Relaxed structures: HgS

In HgS, a fraction x of the Hg atoms was replaced by Cd. Every composition used one cell of 8 atoms with 4 of these sites, and the atoms and the lattice relaxed.

HgS (P42/mnm), relaxed in TM (VASP):
{"group": "P4_2/mnm", "cell": {"a": 7.161, "c": 4.246}, "sites": [["Hg", "4f", 0.187, 0.187, 0], ["S", "4g", 0.1804, 0.8196, 0]]}

CdHg3S4 (Amm2), relaxed in r2SCAN (VASP):
{"group": "Amm2", "cell": {"a": 4.227, "b": 10.211, "c": 10.115}, "sites": [["Cd", "2a", 0, 0, 0.183], ["Hg", "2a", 0, 0, 0.8149], ["Hg", "4e", 0.5, 0.1851, 0.4984], ["S", "2b", 0.5, 0, 0.3186], ["S", "2b", 0.5, 0, 0.6811], ["S", "4d", 0, 0.1804, 0.0028]]}

CdHg3S4 (Amm2), relaxed in PBEsol (VASP):
{"group": "Amm2", "cell": {"a": 4.168, "b": 10.169, "c": 10.07}, "sites": [["Cd", "2a", 0, 0, 0.1831], ["Hg", "2a", 0, 0, 0.8156], ["Hg", "4e", 0.5, 0.1847, 0.499], ["S", "2b", 0.5, 0, 0.3206], ["S", "2b", 0.5, 0, 0.6785], ["S", "4d", 0, 0.1783, 0.0021]]}

CdHg3S4 (Amm2), relaxed in TM (VASP):
{"group": "Amm2", "cell": {"a": 4.247, "b": 10.143, "c": 10.027}, "sites": [["Cd", "2a", 0, 0, 0.183], ["Hg", "2a", 0, 0, 0.8148], ["Hg", "4e", 0.5, 0.1854, 0.4982], ["S", "2b", 0.5, 0, 0.3171], ["S", "2b", 0.5, 0, 0.6826], ["S", "4d", 0, 0.182, 0.0031]]}

CdHgS2 (Cmmm), relaxed in r2SCAN (VASP) (doubtful):
{"group": "Cmmm", "cell": {"a": 10.057, "b": 10.225, "c": 4.218}, "sites": [["Cd", "4h", 0.1812, 0.5, 0.5], ["Hg", "4i", 0, 0.1833, 0], ["S", "4g", 0.1828, 0, 0], ["S", "4j", 0, 0.3193, 0.5]]}

CdHgS2 (Cmmm), relaxed in PBEsol (VASP):
{"group": "Cmmm", "cell": {"a": 9.998, "b": 10.171, "c": 4.166}, "sites": [["Cd", "4h", 0.1815, 0.5, 0.5], ["Hg", "4i", 0, 0.1835, 0], ["S", "4g", 0.1808, 0, 0], ["S", "4j", 0, 0.3209, 0.5]]}

CdHgS2 (Cmmm), relaxed in TM (VASP):
{"group": "Cmmm", "cell": {"a": 9.965, "b": 10.163, "c": 4.235}, "sites": [["Cd", "4h", 0.1808, 0.5, 0.5], ["Hg", "4i", 0, 0.1833, 0], ["S", "4g", 0.1845, 0, 0], ["S", "4j", 0, 0.3176, 0.5]]}

Cd3HgS4 (Amm2), relaxed in PBEsol (VASP):
{"group": "Amm2", "cell": {"a": 4.161, "b": 10.017, "c": 10.092}, "sites": [["Cd", "2a", 0, 0, 0.8196], ["Cd", "4e", 0.5, 0.1801, 0.5011], ["Hg", "2a", 0, 0, 0.1817], ["S", "2b", 0.5, 0, 0.3196], ["S", "2b", 0.5, 0, 0.6816], ["S", "4d", 0, 0.1821, 0.9977]]}

Cd3HgS4 (Amm2), relaxed in TM (VASP):
{"group": "Amm2", "cell": {"a": 4.229, "b": 9.993, "c": 10.073}, "sites": [["Cd", "2a", 0, 0, 0.8205], ["Cd", "4e", 0.5, 0.1791, 0.5014], ["Hg", "2a", 0, 0, 0.1811], ["S", "2b", 0.5, 0, 0.3161], ["S", "2b", 0.5, 0, 0.6852], ["S", "4d", 0, 0.1858, 0.9971]]}

CdS (P42/mnm), relaxed in TM (VASP):
{"group": "P4_2/mnm", "cell": {"a": 7.077, "c": 4.219}, "sites": [["Cd", "4f", 0.1775, 0.1775, 0], ["S", "4g", 0.1864, 0.8136, 0]]}
